Relaxed structures: CaCu2P2

One point defect at a time was put into CaCu2P2: Ca vacancy; Cu vacancy. The perfect cell has 25 atoms. Its lattice was held, and the atoms relaxed.

CaCu2P2 (I4/mmm), relaxed in r2SCAN (our DFT code):
{"group": "I4/mmm", "cell": {"a": 4.001, "c": 9.705}, "sites": [["Ca", "2a", 0, 0, 0], ["Cu", "4d", 0, 0.5, 0.25], ["P", "4e", 0, 0, 0.3812]]}

CaCu2P2 (I4/mmm), relaxed in N12 (VASP):
{"group": "I4/mmm", "cell": {"a": 3.921, "c": 9.57}, "sites": [["Ca", "2a", 0, 0, 0], ["Cu", "4d", 0, 0.5, 0.25], ["P", "4e", 0, 0, 0.3833]]}

A neutral Ca vacancy in CaCu2P2 (I4/mmm), 25-atom cell, relaxed in r2SCAN (our DFT code):
{"group": "I4/m", "cell": {"a": 8.946, "c": 9.705}, "sites": [["Ca", "8h", 0.1026, 0.6981, 0.5], ["Cu", "4d", 0, 0.5, 0.25], ["Cu", "16i", 0.0951, 0.1965, 0.2463], ["P", "4e", 0, 0, 0.3837], ["P", "16i", 0.1029, 0.7005, 0.117]]}

A neutral Ca vacancy in CaCu2P2 (I4/mmm), 25-atom cell, relaxed in PBEsol (VASP):
{"group": "I4/m", "cell": {"a": 8.862, "c": 9.67}, "sites": [["Ca", "8h", 0.102, 0.6983, 0.5], ["Cu", "4d", 0, 0.5, 0.25], ["Cu", "16i", 0.096, 0.1976, 0.2471], ["P", "4e", 0, 0, 0.3835], ["P", "16i", 0.1025, 0.7009, 0.117]]}

A neutral Ca vacancy in CaCu2P2 (I4/mmm), 25-atom cell, relaxed in N12 (VASP):
{"group": "I4/m", "cell": {"a": 8.769, "c": 9.57}, "sites": [["Ca", "8h", 0.1006, 0.699, 0.5], ["Cu", "4d", 0, 0.5, 0.25], ["Cu", "16i", 0.0975, 0.1987, 0.2476], ["P", "4e", 0, 0, 0.3847], ["P", "16i", 0.1018, 0.7006, 0.1153]]}

A neutral Cu vacancy in CaCu2P2 (I4/mmm), 25-atom cell, relaxed in r2SCAN (our DFT code):
{"group": "I-4", "cell": {"a": 8.946, "c": 9.705}, "sites": [["Ca", "2a", 0, 0, 0], ["Ca", "8g", 0.0979, 0.695, 0.5055], ["Cu", "2c", 0, 0.5, 0.25], ["Cu", "8g", 0.1001, 0.2008, 0.748], ["Cu", "8g", 0.1014, 0.1986, 0.2475], ["P", "4e", 0, 0, 0.3828], ["P", "8g", 0.0982, 0.6971, 0.8826], ["P", "8g", 0.1015, 0.7015, 0.1186]]}

A neutral Cu vacancy in CaCu2P2 (I4/mmm), 25-atom cell, relaxed in PBEsol (VASP):
{"group": "I-4", "cell": {"a": 8.862, "c": 9.67}, "sites": [["Ca", "2a", 0, 0, 0], ["Ca", "8g", 0.0985, 0.6966, 0.504], ["Cu", "2c", 0, 0.5, 0.25], ["Cu", "8g", 0.1002, 0.2006, 0.7485], ["Cu", "8g", 0.1029, 0.1983, 0.2471], ["P", "4e", 0, 0, 0.3823], ["P", "8g", 0.0963, 0.6938, 0.8814], ["P", "8g", 0.1006, 0.7016, 0.1182]]}

A neutral Cu vacancy in CaCu2P2 (I4/mmm), 25-atom cell, relaxed in N12 (VASP):
{"group": "I-4", "cell": {"a": 8.769, "c": 9.57}, "sites": [["Ca", "2a", 0, 0, 0], ["Ca", "8g", 0.0995, 0.6977, 0.5022], ["Cu", "2c", 0, 0.5, 0.25], ["Cu", "8g", 0.1004, 0.1997, 0.749], ["Cu", "8g", 0.1018, 0.1988, 0.2473], ["P", "4e", 0, 0, 0.384], ["P", "8g", 0.0964, 0.6936, 0.8825], ["P", "8g", 0.1009, 0.7012, 0.1158]]}
